Relaxed structures: In2GaAlP4

Films of In2GaAlP4 with (11-20) faces were cut to different thicknesses. Each has the bulk's composition, and bare surfaces. Indices refer to the conventional cell of the ordered crystal (P3m1). The in-plane lattice was held at the bulk's, and all atoms relaxed.

The (11-20) surface of In2GaAlP4 (P3m1), 4.0 Å film, relaxed in PBE:
16
Lattice="13.3415 0 0 0 6.9992 0 0 0 15.0206" pbc="T T F"
P 7.793 3.467 6.21
P 4.326 5.803 6.156
P 0.798 3.638 6.443
P 10.921 5.729 6.467
In 6.66 5.534 7.092
In 3.189 3.83 7.231
Al 9.897 3.761 7.156
Ga 13.104 5.567 7.237
In 3.189 0.33 7.789
Ga 13.104 2.067 7.784
Al 9.897 0.262 7.864
In 6.66 2.034 7.928
P 0.798 0.138 8.577
P 10.921 2.23 8.553
P 7.793 6.967 8.81
P 4.326 2.304 8.865

The (11-20) surface of In2GaAlP4 (P3m1), 6.1 Å film, relaxed in PBE:
24
Lattice="13.3415 0 0 0 6.9992 0 0 0 17.0412" pbc="T T F"
P 7.768 3.311 6.213
P 4.202 6.046 6.173
P 0.65 3.397 6.4
P 10.869 5.912 6.446
In 6.605 5.484 6.716
In 3.105 3.862 6.772
Al 9.912 3.838 6.938
Ga 13.083 5.477 6.975
P 0.784 0.024 8.521
P 10.888 2.305 8.521
Ga 0.008 2.401 8.521
P 4.314 2.392 8.521
In 6.96 2.394 8.521
P 7.752 6.941 8.521
Al 10.178 6.922 8.521
In 3.454 6.951 8.521
Al 9.912 3.838 10.103
Ga 13.083 5.477 10.066
In 3.105 3.862 10.269
In 6.605 5.484 10.325
P 0.65 3.397 10.641
P 10.869 5.912 10.595
P 7.768 3.311 10.828
P 4.202 6.046 10.868

The (11-20) surface of In2GaAlP4 (P3m1), 8.1 Å film, relaxed in PBE:
32
Lattice="13.3415 0 0 0 6.9992 0 0 0 19.0619" pbc="T T F"
P 4.196 5.983 6.103
P 7.779 3.352 6.169
P 0.628 3.44 6.454
P 10.859 5.883 6.505
In 6.579 5.473 6.785
In 3.071 3.874 6.878
Al 9.872 3.846 7.056
Ga 13.045 5.478 7.124
In 3.384 6.979 8.344
In 6.868 2.354 8.353
P 4.274 2.37 8.527
Ga 13.316 2.362 8.483
P 7.731 6.956 8.516
Al 10.135 6.97 8.48
P 0.762 0.029 8.561
P 10.877 2.308 8.565
P 0.762 3.529 10.501
P 7.731 3.456 10.546
P 10.877 5.808 10.497
P 4.274 5.87 10.535
Al 10.135 3.47 10.582
Ga 13.316 5.862 10.579
In 3.384 3.48 10.718
In 6.868 5.853 10.708
Ga 13.045 1.978 11.938
Al 9.872 0.346 12.006
In 3.071 0.375 12.183
In 6.579 1.974 12.277
P 10.859 2.384 12.556
P 0.628 6.94 12.608
P 7.779 6.851 12.892
P 4.196 2.484 12.959

The (11-20) surface of In2GaAlP4 (P3m1), 10.1 Å film, relaxed in PBE:
40
Lattice="13.3415 0 0 0 6.9992 0 0 0 21.0825" pbc="T T F"
P 4.172 6.002 6.097
P 7.777 3.338 6.167
P 0.595 3.43 6.484
P 10.845 5.894 6.541
In 6.562 5.461 6.728
In 3.044 3.882 6.817
Al 9.857 3.853 7.066
Ga 13.025 5.471 7.144
P 4.273 2.354 8.424
In 6.871 2.362 8.37
In 3.364 6.969 8.367
P 7.729 6.965 8.436
Ga 13.296 2.368 8.536
Al 10.13 6.968 8.53
P 0.749 0.04 8.57
P 10.865 2.304 8.577
P 0.726 3.497 10.541
In 3.337 3.471 10.541
P 7.732 3.464 10.541
Al 10.128 3.504 10.541
In 6.797 5.844 10.541
P 10.877 5.838 10.541
Ga 13.316 5.84 10.541
P 4.221 5.871 10.541
P 0.749 0.04 12.512
P 10.865 2.304 12.505
Ga 13.296 2.368 12.546
P 7.729 6.965 12.646
Al 10.13 6.968 12.553
P 4.273 2.354 12.658
In 6.871 2.362 12.712
In 3.364 6.969 12.716
Ga 13.025 5.471 13.938
Al 9.857 3.853 14.016
In 3.044 3.882 14.266
In 6.562 5.461 14.354
P 10.845 5.894 14.541
P 0.595 3.43 14.598
P 7.777 3.338 14.916
P 4.172 6.002 14.985
